Relaxed structures: BaBiO3

Superlattices of BaBiO3 and BaSbO3 were built with (001) interfaces. Each has n planes of Bi and then n of Sb, and n was varied. Each stands free: its atoms and lattice relaxed, so the two kinds of layer share one in-plane lattice. The two pure crystals are given unstrained, in the same structure.

Ba2BiSbO6 (C2/m), 1 + 1 superlattice, relaxed in HSE06 (VASP):
{"group": "C2/m", "cell": {"a": 10.44, "b": 6.031, "c": 6.08, "beta": 125.27}, "sites": [["Ba", "4i", 0.2487, 0.5, 0.2449], ["Bi", "2d", 0, 0.5, 0.5], ["O", "4i", 0.2307, 0, 0.2885], ["O", "8j", 0.0311, 0.2334, 0.8015], ["Sb", "2a", 0, 0, 0]]}

Ba2BiSbO6 (C2/m), 1 + 1 superlattice, relaxed in PBEsol (VASP):
{"group": "C2/m", "cell": {"a": 10.411, "b": 6.013, "c": 6.085, "beta": 125.26}, "sites": [["Ba", "4i", 0.2484, 0.5, 0.2434], ["Bi", "2d", 0, 0.5, 0.5], ["O", "4i", 0.2314, 0, 0.2977], ["O", "8j", 0.0363, 0.2351, 0.8065], ["Sb", "2a", 0, 0, 0]]}

Ba2BiSbO6 (C2/m), 1 + 1 superlattice, relaxed in r2SCAN (VASP):
{"group": "C2/m", "cell": {"a": 10.466, "b": 6.042, "c": 6.096, "beta": 125.32}, "sites": [["Ba", "4i", 0.2489, 0.5, 0.2458], ["Bi", "2d", 0, 0.5, 0.5], ["O", "4i", 0.2307, 0, 0.2867], ["O", "8j", 0.0299, 0.2334, 0.8004], ["Sb", "2a", 0, 0, 0]]}

Ba2BiSbO6 (Cm), 2 + 2 superlattice, relaxed in PBEsol (VASP):
{"group": "Cm", "cell": {"a": 10.357, "b": 6.001, "c": 10.668, "beta": 108.79}, "sites": [["Ba", "2a", 0.1156, 0.5, 0.8745], ["Ba", "2a", 0.1284, 0, 0.3684], ["Ba", "2a", 0.3713, 0, 0.1153], ["Ba", "2a", 0.38, 0.5, 0.6453], ["Bi", "2a", 0.0057, 0.5, 0.4987], ["Bi", "2a", 0.2557, 0.5, 0.25], ["O", "2a", 0.1375, 0, 0.8966], ["O", "2a", 0.1793, 0.5, 0.4277], ["O", "2a", 0.3415, 0, 0.6256], ["O", "2a", 0.3445, 0.5, 0.0754], ["O", "4b", 0.0956, 0.2344, 0.1144], ["O", "4b", 0.118, 0.2383, 0.664], ["O", "4b", 0.3804, 0.2473, 0.8656], ["O", "4b", 0.4087, 0.2486, 0.3416], ["Sb", "2a", 0.2436, 0, 0.7553], ["Sb", "2a", 0.4913, 0.5, 0.996]]}

Ba2BiSbO6 (Cm), 2 + 2 superlattice, relaxed in r2SCAN (VASP):
{"group": "Cm", "cell": {"a": 10.391, "b": 6.023, "c": 10.728, "beta": 108.79}, "sites": [["Ba", "2a", 0.1157, 0.5, 0.8744], ["Ba", "2a", 0.13, 0, 0.3707], ["Ba", "2a", 0.3705, 0, 0.1146], ["Ba", "2a", 0.3798, 0.5, 0.6443], ["Bi", "2a", 0.0062, 0.5, 0.4988], ["Bi", "2a", 0.2562, 0.5, 0.2494], ["O", "2a", 0.1336, 0, 0.8922], ["O", "2a", 0.1762, 0.5, 0.4253], ["O", "2a", 0.346, 0, 0.6329], ["O", "2a", 0.3485, 0.5, 0.0779], ["O", "4b", 0.096, 0.2323, 0.1099], ["O", "4b", 0.1215, 0.2358, 0.6627], ["O", "4b", 0.3775, 0.2484, 0.8677], ["O", "4b", 0.4063, 0.2492, 0.3439], ["Sb", "2a", 0.244, 0, 0.7563], ["Sb", "2a", 0.4907, 0.5, 0.9951]]}
